Relaxed structures: InCuO

In InCuO, every Cu atom was replaced by Li or Ag. Each began in the structure of InCuO, and the atoms and the lattice relaxed within its symmetry.

InCuO (Cmme), unstable to distortion according to a learned potential, relaxed in LDA (VASP):
{"group": "Cmme", "cell": {"a": 5.868, "b": 8.544, "c": 3.852}, "sites": [["Cu", "4f", 0.25, 0.25, 0.5], ["In", "4c", 0, 0, 0], ["O", "4g", 0, 0.25, 0.7728]]}

InLiO (P4/mmm), relaxed in LDA (VASP):
{"group": "P4/mmm", "cell": {"a": 2.932, "c": 4.423}, "sites": [["In", "1d", 0.5, 0.5, 0.5], ["Li", "1a", 0, 0, 0], ["O", "1c", 0.5, 0.5, 0]]}

InAgO (Cmme), unstable to distortion according to a learned potential, relaxed in LDA (VASP):
{"group": "Cmme", "cell": {"a": 6.853, "b": 8.644, "c": 3.461}, "sites": [["Ag", "4f", 0.25, 0.25, 0.5], ["In", "4c", 0, 0, 0], ["O", "4g", 0, 0.25, 0.8428]]}
